Crystal record: Hf3W2C2N3 (R3m)

This crystal was derived from Hf3Cr2C2N3 (R3m; itself made from HfN by substitution) by replacing Cr by W.

PBEsol: plane-wave DFT (our DFT code), gave the structure
HSE06: hybrid DFT (our DFT code), at the PBEsol geometry
MACE-MPA-0: machine-learned potential, relaxed for itself

Computing times, on virtual CPUs of a shared AMD EPYC server
Method | k-points | One run
PBEsol (our DFT code) | 12×12×12 | 2.5 min on 1 CPU
r2SCAN (VASP) | 12×12×12 | not given
MS-B86bl (VASP) | 12×12×12 | not given
HSE06 (our DFT code) | 11×11×11 | 71 s on 16 CPUs
MACE-MPA-0 | n/a | under 1 s on 1 CPU
One run is the wall time to compute the 10-atom cell from scratch, at fixed geometry with those k-points, plus any analysis of its bands, orbitals and charges, which differs between methods.

A machine-learned potential finds that this structure, once disturbed, distorts and gains at least 12 meV per atom. The formation energy's elemental references include diamond-cubic C. HSE06 tends to make a metal's bands too wide and its moments too large, so a GGA is often nearer to measurement. The density of states is a broadened average over interpolated bands, and can be 20% or more from the value at the Fermi level itself.

The crystal is trigonal (R3m). Its primitive cell in fractional coordinates:
a, b, c = 3.194, 3.194, 12.714 Å; α, β, γ = 90°, 97.22°, 120°
C 0.7967 0.8984 0.6951
C 0.1987 0.0993 0.298
N 0.6061 0.3031 0.9092
N 0.9897 0.4949 0.4846
N 0.4071 0.7035 0.1106
W 0.5894 0.7947 0.3841
W 0.8104 0.4052 0.2156
Hf 0.0054 0.0027 0.0081
Hf 0.2001 0.6 0.8001
Hf 0.3964 0.1982 0.5946

At 0 K, MACE-MPA-0 finds it unstable, with imaginary vibration in a supercell of 40 atoms (down to 39i cm⁻¹).

Formation energy (eV/atom): PBEsol gives −0.922, MACE-MPA-0 gives −0.994
Volume per atom (Å³): PBEsol gives 11.11, MACE-MPA-0 gives 11.30
Bulk modulus (GPa): MACE-MPA-0 gives 276
Density of states at E_F (states/eV per atom): PBEsol gives 0.41, HSE06 gives 0.31

It has no band gap in PBEsol, and the states at the Fermi level are mainly W d and Hf d. It has none in HSE06 either.